Relaxed structures: ZrNbGa

Films of ZrNbGa with (100) faces were cut to different thicknesses. Each has the bulk's composition, and bare surfaces. Indices refer to the conventional cell of the ordered crystal (P4/nmm). The in-plane lattice was held at the bulk's, and all atoms relaxed.

ZrNbGa (P4/nmm), relaxed in r2SCAN+D3(BJ)-ATM:
{"group": "P4/nmm", "origin": 2, "cell": {"a": 3.847, "c": 7.6}, "sites": [["Ga", "2c", 0.25, 0.25, 0.267], ["Nb", "2a", 0.25, 0.75, 0], ["Zr", "2c", 0.25, 0.25, 0.6414]]}

The (100) surface of ZrNbGa (P4/nmm), 3.8 Å film, relaxed in r2SCAN:
6
Lattice="3.86 0 0 0 7.6199 0 0 0 14.9117" pbc="T T F"
Ga 1.93 5.654 6.38
Nb 0 0.142 6.557
Zr 1.93 2.737 6.767
Zr 0 4.883 8.144
Nb 1.93 7.478 8.355
Ga 0 1.966 8.532

The (100) surface of ZrNbGa (P4/nmm), 3.8 Å film, relaxed in PBEsol:
6
Lattice="3.8235 0 0 0 7.5574 0 0 0 14.9117" pbc="T T F"
Ga 1.912 5.626 6.322
Nb 0 0.176 6.567
Zr 1.912 2.72 6.82
Zr 0 4.838 8.092
Nb 1.912 7.381 8.345
Ga 0 1.931 8.59

The (100) surface of ZrNbGa (P4/nmm), 3.8 Å film, relaxed in r2SCAN+D3(BJ)-ATM:
6
Lattice="3.8471 0 0 0 7.6002 0 0 0 14.9117" pbc="T T F"
Ga 1.924 5.64 6.374
Nb 0 0.142 6.555
Zr 1.924 2.73 6.765
Zr 0 4.87 8.146
Nb 1.924 7.458 8.357
Ga 0 1.961 8.537

The (100) surface of ZrNbGa (P4/nmm), 5.7 Å film, relaxed in r2SCAN:
9
Lattice="3.86 0 0 0 7.6199 0 0 0 16.8233" pbc="T T F"
Nb 0 0.059 6.527
Ga 1.93 5.629 6.541
Zr 1.93 2.644 6.612
Nb 1.93 0.027 8.412
Ga 0 2.031 8.412
Zr 0 4.839 8.412
Zr 1.93 2.644 10.211
Nb 0 0.059 10.297
Ga 1.93 5.629 10.283

The (100) surface of ZrNbGa (P4/nmm), 5.7 Å film, relaxed in PBEsol:
9
Lattice="3.8235 0 0 0 7.5574 0 0 0 16.8233" pbc="T T F"
Nb 0 0.062 6.538
Ga 1.912 5.583 6.536
Zr 1.912 2.632 6.636
Nb 1.912 0.024 8.412
Ga 0 2.008 8.412
Zr 0 4.781 8.412
Zr 1.912 2.632 10.188
Nb 0 0.062 10.285
Ga 1.912 5.583 10.287

The (100) surface of ZrNbGa (P4/nmm), 5.7 Å film, relaxed in r2SCAN+D3(BJ)-ATM:
9
Lattice="3.8471 0 0 0 7.6002 0 0 0 16.8233" pbc="T T F"
Nb 0 0.062 6.522
Ga 1.924 5.613 6.537
Zr 1.924 2.638 6.608
Nb 1.924 0.023 8.412
Ga 0 2.026 8.412
Zr 0 4.825 8.412
Zr 1.924 2.638 10.216
Nb 0 0.062 10.302
Ga 1.924 5.613 10.286

The (100) surface of ZrNbGa (P4/nmm), 7.6 Å film, relaxed in r2SCAN:
12
Lattice="3.86 0 0 0 7.6199 0 0 0 18.735" pbc="T T F"
Nb 0 0.136 6.491
Ga 1.93 5.702 6.457
Zr 1.93 2.728 6.669
Zr 0 4.859 8.35
Nb 1.93 0.043 8.364
Ga 0 2.037 8.49
Ga 1.93 5.583 10.245
Zr 1.93 2.761 10.385
Nb 0 7.577 10.371
Zr 0 4.892 12.066
Nb 1.93 7.484 12.244
Ga 0 1.918 12.278

The (100) surface of ZrNbGa (P4/nmm), 7.6 Å film, relaxed in PBEsol:
12
Lattice="3.8235 0 0 0 7.5574 0 0 0 18.735" pbc="T T F"
Nb 0 0.178 6.521
Ga 1.912 5.677 6.454
Zr 1.912 2.722 6.697
Zr 0 4.819 8.34
Nb 1.912 0.05 8.379
Ga 0 2.033 8.517
Ga 1.912 5.524 10.218
Zr 1.912 2.738 10.395
Nb 0 7.508 10.356
Zr 0 4.835 12.038
Nb 1.912 7.379 12.214
Ga 0 1.88 12.281

The (100) surface of ZrNbGa (P4/nmm), 7.6 Å film, relaxed in r2SCAN+D3(BJ)-ATM:
12
Lattice="3.8471 0 0 0 7.6002 0 0 0 18.735" pbc="T T F"
Nb 0 0.137 6.492
Ga 1.924 5.685 6.459
Zr 1.924 2.723 6.668
Nb 1.924 0.042 8.366
Zr 0 4.847 8.351
Ga 0 2.033 8.491
Ga 1.924 5.567 10.244
Zr 1.924 2.753 10.384
Nb 0 7.558 10.369
Zr 0 4.877 12.067
Nb 1.924 7.463 12.243
Ga 0 1.915 12.276

The (100) surface of ZrNbGa (P4/nmm), 9.6 Å film, relaxed in r2SCAN:
15
Lattice="3.86 0 0 0 7.6199 0 0 0 20.6466" pbc="T T F"
Nb 0 0.084 6.486
Ga 1.93 5.636 6.485
Zr 1.93 2.682 6.621
Ga 0 2.006 8.434
Zr 0 4.847 8.395
Nb 1.93 7.619 8.36
Zr 1.93 2.716 10.323
Ga 1.93 5.585 10.323
Nb 0 7.609 10.323
Ga 0 2.006 12.213
Zr 0 4.847 12.252
Nb 1.93 7.619 12.287
Zr 1.93 2.682 14.025
Nb 0 0.084 14.161
Ga 1.93 5.636 14.162

The (100) surface of ZrNbGa (P4/nmm), 9.6 Å film, relaxed in PBEsol:
15
Lattice="3.8235 0 0 0 7.5574 0 0 0 20.6466" pbc="T T F"
Nb 0 0.106 6.519
Ga 1.912 5.601 6.492
Zr 1.912 2.665 6.663
Zr 0 4.795 8.397
Nb 1.912 7.551 8.384
Ga 0 1.986 8.466
Zr 1.912 2.697 10.323
Ga 1.912 5.517 10.323
Nb 0 7.53 10.323
Ga 0 1.986 12.181
Zr 0 4.795 12.25
Nb 1.912 7.551 12.263
Zr 1.912 2.665 13.984
Nb 0 0.106 14.128
Ga 1.912 5.601 14.155

The (100) surface of ZrNbGa (P4/nmm), 9.6 Å film, relaxed in r2SCAN+D3(BJ)-ATM:
15
Lattice="3.8471 0 0 0 7.6002 0 0 0 20.6466" pbc="T T F"
Nb 0 0.085 6.488
Ga 1.924 5.62 6.488
Zr 1.924 2.677 6.623
Ga 0 2.002 8.438
Zr 0 4.834 8.4
Nb 1.924 7.598 8.365
Zr 1.924 2.711 10.323
Ga 1.924 5.568 10.323
Nb 0 7.588 10.323
Ga 0 2.002 12.209
Zr 0 4.834 12.247
Nb 1.924 7.598 12.282
Zr 1.924 2.677 14.024
Nb 0 0.085 14.159
Ga 1.924 5.62 14.159
